Relaxed structures: Ga2Al2Se3S3

The amount of Cl in Ga2Al2Se3S3 was varied, by putting it in place of one S atom (next to 2 Al and 1 Ga) in cells of 30 and 20 atoms. In each cell the atoms and the lattice relaxed.

Ga2Al2Se3S3 (P1), relaxed in PBE (VASP):
10
Lattice="6.7027 -0.0268 0.0114 -3.3747 5.8655 0.0032 -0.0043 3.7564 6.2359" pbc="T T T"
Se -2.782 5.883 0.167
Al 3.959 1.897 2.342
Ga 0.405 3.807 2.397
S 2.688 3.7 3.095
S -0.488 5.851 3.117
S 5.994 2.012 3.186
Al 2.7 3.752 5.404
Ga -0.424 5.689 5.474
Se 3.875 5.793 6.121
Se 0.709 7.759 6.191

Cl substituting for S (next to 2 Al and 1 Ga) in Ga2Al2Se3S3 (P1), 11.1% Cl, relaxed in PBE (VASP):
30
Lattice="-3.4556 2.0896 -6.2097 6.8923 -3.7504 -6.2126 -10.3972 -5.9286 -0.0197" pbc="T T T"
Al -2.672 -5.764 -10.112
Ga 0.441 -3.752 -10.058
S 2.725 -3.792 -9.364
S -3.959 -7.492 -9.315
S -0.611 -5.619 -9.349
S -7.979 -5.104 -9.339
Cl -3.861 -3.933 -9.286
S -0.487 -1.72 -9.309
Al 2.789 -3.817 -7.053
Al -3.808 -3.889 -7.005
Al -11.161 -3.8 -7.03
Ga -0.384 -1.832 -6.954
Ga -3.934 -7.757 -6.943
Ga -7.358 -2.066 -6.832
Se -6.41 -7.698 -6.394
Se -2.829 -1.744 -6.395
Se -9.716 -5.64 -6.291
Se -9.903 -1.793 -6.301
Se -6.203 0.156 -6.26
Se -2.621 -5.801 -6.162
Se -13.287 -3.864 -6.053
Se -5.924 -4.119 -5.992
Se 0.663 -3.741 -6.045
Ga -4.348 -5.315 -4.364
Al -6.489 -7.774 -3.923
Al -2.816 -1.78 -3.911
Ga -10.038 -5.81 -3.847
S -7.786 -5.98 -3.146
S -3.374 -3.774 -2.986
S -0.794 -1.592 -3.042

Cl substituting for S (next to 2 Al and 1 Ga) in Ga2Al2Se3S3 (P1), 16.7% Cl, relaxed in PBE (VASP):
20
Lattice="-3.4704 5.834 -0.0148 -3.474 -2.1173 6.2291 7.0653 3.7897 6.2962" pbc="T T T"
Ga -0.863 4.311 1.818
S -1.01 2.419 3.039
S -4.24 3.723 3.073
S -0.317 6.09 3.242
Al -3.929 3.677 5.351
Al 2.972 3.716 5.535
Ga -0.25 5.602 5.542
Ga -3.877 -0.313 5.653
Se -2.697 5.734 6.15
Se 0.733 3.55 6.182
Se 4.059 5.748 6.193
Se -2.63 1.863 6.258
Se 0.881 7.685 6.26
Se -5.986 3.458 6.513
Al -2.509 5.63 8.601
Al 4.039 5.646 8.634
Ga 0.541 7.598 8.713
Cl -0.242 1.617 9.445
S 3.065 3.742 9.448
S -0.472 5.729 9.414
